Relaxed structures: CdSn2O3

A uniaxial stress strained CdSn2O3 along [010]. Positive strain is tensile. Indices refer to the conventional cell of the ordered crystal (C2/m). The atoms and the rest of the lattice relaxed, so that the only stress is the imposed one.

CdSn2O3 (C2/m), relaxed in r2SCAN:
{"group": "C2/m", "cell": {"a": 9.959, "b": 5.489, "c": 8.512, "beta": 113.84}, "sites": [["Cd", "4i", 0.1787, 0.5, 0.1575], ["O", "4g", 0, 0.2344, 0], ["O", "8j", 0.1345, 0.2406, 0.3505], ["Sn", "4i", 0.028, 0, 0.8169], ["Sn", "4i", 0.1695, 0.5, 0.5568]]}

CdSn2O3 (C2/m), relaxed in r2SCAN+D3(BJ)-ATM:
{"group": "C2/m", "cell": {"a": 9.911, "b": 5.473, "c": 8.436, "beta": 113.47}, "sites": [["Cd", "4i", 0.1787, 0.5, 0.1571], ["O", "4g", 0, 0.2347, 0], ["O", "8j", 0.1341, 0.2404, 0.3515], ["Sn", "4i", 0.0285, 0, 0.8157], ["Sn", "4i", 0.1695, 0.5, 0.559]]}

CdSn2O3 (C2/m), -2.4% uniaxial strain along [010], relaxed in r2SCAN:
{"group": "C2/m", "cell": {"a": 10.035, "b": 5.356, "c": 8.571, "beta": 114.28}, "sites": [["Cd", "4i", 0.1821, 0.5, 0.1576], ["O", "4g", 0, 0.2372, 0], ["O", "8j", 0.1354, 0.2423, 0.3498], ["Sn", "4i", 0.0277, 0, 0.8179], ["Sn", "4i", 0.1686, 0.5, 0.5561]]}

CdSn2O3 (C2/m), -2.4% uniaxial strain along [010], relaxed in PBE:
{"group": "C2/m", "cell": {"a": 10.129, "b": 5.452, "c": 8.764, "beta": 114.22}, "sites": [["Cd", "4i", 0.1808, 0.5, 0.1585], ["O", "4g", 0, 0.2371, 0], ["O", "8j", 0.1357, 0.2426, 0.3476], ["Sn", "4i", 0.0275, 0, 0.8191], ["Sn", "4i", 0.1683, 0.5, 0.554]]}

CdSn2O3 (C2/m), -2.4% uniaxial strain along [010], relaxed in r2SCAN+D3(BJ)-ATM:
{"group": "C2/m", "cell": {"a": 9.986, "b": 5.342, "c": 8.5, "beta": 113.92}, "sites": [["Cd", "4i", 0.1821, 0.5, 0.157], ["O", "4g", 0, 0.2375, 0], ["O", "8j", 0.1351, 0.2422, 0.3507], ["Sn", "4i", 0.0281, 0, 0.8168], ["Sn", "4i", 0.1686, 0.5, 0.5581]]}

CdSn2O3 (C2/m), -1.2% uniaxial strain along [010], relaxed in r2SCAN:
{"group": "C2/m", "cell": {"a": 9.998, "b": 5.422, "c": 8.542, "beta": 114.07}, "sites": [["Cd", "4i", 0.1804, 0.5, 0.1575], ["O", "4g", 0, 0.2358, 0], ["O", "8j", 0.135, 0.2415, 0.3501], ["Sn", "4i", 0.0278, 0, 0.8174], ["Sn", "4i", 0.169, 0.5, 0.5564]]}

CdSn2O3 (C2/m), -1.2% uniaxial strain along [010], relaxed in PBE:
{"group": "C2/m", "cell": {"a": 10.092, "b": 5.519, "c": 8.743, "beta": 114.04}, "sites": [["Cd", "4i", 0.1792, 0.5, 0.1586], ["O", "4g", 0, 0.2357, 0], ["O", "8j", 0.1352, 0.2417, 0.3477], ["Sn", "4i", 0.0277, 0, 0.8189], ["Sn", "4i", 0.1687, 0.5, 0.5542]]}

CdSn2O3 (C2/m), -1.2% uniaxial strain along [010], relaxed in r2SCAN+D3(BJ)-ATM:
{"group": "C2/m", "cell": {"a": 9.949, "b": 5.408, "c": 8.468, "beta": 113.7}, "sites": [["Cd", "4i", 0.1804, 0.5, 0.157], ["O", "4g", 0, 0.2361, 0], ["O", "8j", 0.1346, 0.2413, 0.3511], ["Sn", "4i", 0.0283, 0, 0.8163], ["Sn", "4i", 0.169, 0.5, 0.5585]]}

CdSn2O3 (C2/m), +1.2% uniaxial strain along [010], relaxed in r2SCAN:
{"group": "C2/m", "cell": {"a": 9.922, "b": 5.554, "c": 8.483, "beta": 113.62}, "sites": [["Cd", "4i", 0.177, 0.5, 0.1576], ["O", "4g", 0, 0.233, 0], ["O", "8j", 0.1341, 0.2397, 0.3509], ["Sn", "4i", 0.0282, 0, 0.8165], ["Sn", "4i", 0.1699, 0.5, 0.5572]]}

CdSn2O3 (C2/m), +1.2% uniaxial strain along [010], relaxed in PBE:
{"group": "C2/m", "cell": {"a": 10.017, "b": 5.653, "c": 8.705, "beta": 113.69}, "sites": [["Cd", "4i", 0.1758, 0.5, 0.1589], ["O", "4g", 0, 0.2331, 0], ["O", "8j", 0.1344, 0.24, 0.348], ["Sn", "4i", 0.028, 0, 0.8185], ["Sn", "4i", 0.1697, 0.5, 0.5545]]}

CdSn2O3 (C2/m), +1.2% uniaxial strain along [010], relaxed in r2SCAN+D3(BJ)-ATM:
{"group": "C2/m", "cell": {"a": 9.871, "b": 5.539, "c": 8.405, "beta": 113.22}, "sites": [["Cd", "4i", 0.1769, 0.5, 0.1571], ["O", "4g", 0, 0.2333, 0], ["O", "8j", 0.1337, 0.2394, 0.3519], ["Sn", "4i", 0.0287, 0, 0.8152], ["Sn", "4i", 0.17, 0.5, 0.5595]]}

CdSn2O3 (C2/m), +2.4% uniaxial strain along [010], relaxed in r2SCAN:
{"group": "C2/m", "cell": {"a": 9.882, "b": 5.62, "c": 8.454, "beta": 113.39}, "sites": [["Cd", "4i", 0.1751, 0.5, 0.1578], ["O", "4g", 0, 0.2316, 0], ["O", "8j", 0.1336, 0.2387, 0.3512], ["Sn", "4i", 0.0284, 0, 0.8161], ["Sn", "4i", 0.1704, 0.5, 0.5577]]}

CdSn2O3 (C2/m), +2.4% uniaxial strain along [010], relaxed in PBE:
{"group": "C2/m", "cell": {"a": 9.978, "b": 5.72, "c": 8.688, "beta": 113.51}, "sites": [["Cd", "4i", 0.1741, 0.5, 0.159], ["O", "4g", 0, 0.2318, 0], ["O", "8j", 0.1339, 0.2391, 0.3481], ["Sn", "4i", 0.0282, 0, 0.8183], ["Sn", "4i", 0.1703, 0.5, 0.5547]]}

CdSn2O3 (C2/m), +2.4% uniaxial strain along [010], relaxed in r2SCAN+D3(BJ)-ATM:
{"group": "C2/m", "cell": {"a": 9.83, "b": 5.605, "c": 8.373, "beta": 112.96}, "sites": [["Cd", "4i", 0.1751, 0.5, 0.1572], ["O", "4g", 0, 0.2319, 0], ["O", "8j", 0.1332, 0.2384, 0.3524], ["Sn", "4i", 0.0289, 0, 0.8147], ["Sn", "4i", 0.1705, 0.5, 0.5601]]}

CdSn2O3 (C2/m), +2.4% uniaxial strain along [010], other dimensions held, relaxed in r2SCAN:
{"group": "C2/m", "cell": {"a": 9.961, "b": 5.62, "c": 8.512, "beta": 113.86}, "sites": [["Cd", "4i", 0.1756, 0.5, 0.158], ["O", "4g", 0, 0.2317, 0], ["O", "8j", 0.1341, 0.2391, 0.3504], ["Sn", "4i", 0.0278, 0, 0.817], ["Sn", "4i", 0.1704, 0.5, 0.5559]]}

CdSn2O3 (C2/m), +2.4% uniaxial strain along [010], other dimensions held, relaxed in PBE:
{"group": "C2/m", "cell": {"a": 10.055, "b": 5.72, "c": 8.723, "beta": 113.87}, "sites": [["Cd", "4i", 0.1745, 0.5, 0.159], ["O", "4g", 0, 0.2318, 0], ["O", "8j", 0.1346, 0.2393, 0.3475], ["Sn", "4i", 0.0276, 0, 0.8188], ["Sn", "4i", 0.1702, 0.5, 0.5533]]}

CdSn2O3 (C2/m), +2.4% uniaxial strain along [010], other dimensions held, relaxed in r2SCAN+D3(BJ)-ATM:
{"group": "C2/m", "cell": {"a": 9.909, "b": 5.605, "c": 8.436, "beta": 113.46}, "sites": [["Cd", "4i", 0.1756, 0.5, 0.1575], ["O", "4g", 0, 0.232, 0], ["O", "8j", 0.1337, 0.2388, 0.3515], ["Sn", "4i", 0.0284, 0, 0.8158], ["Sn", "4i", 0.1704, 0.5, 0.5581]]}
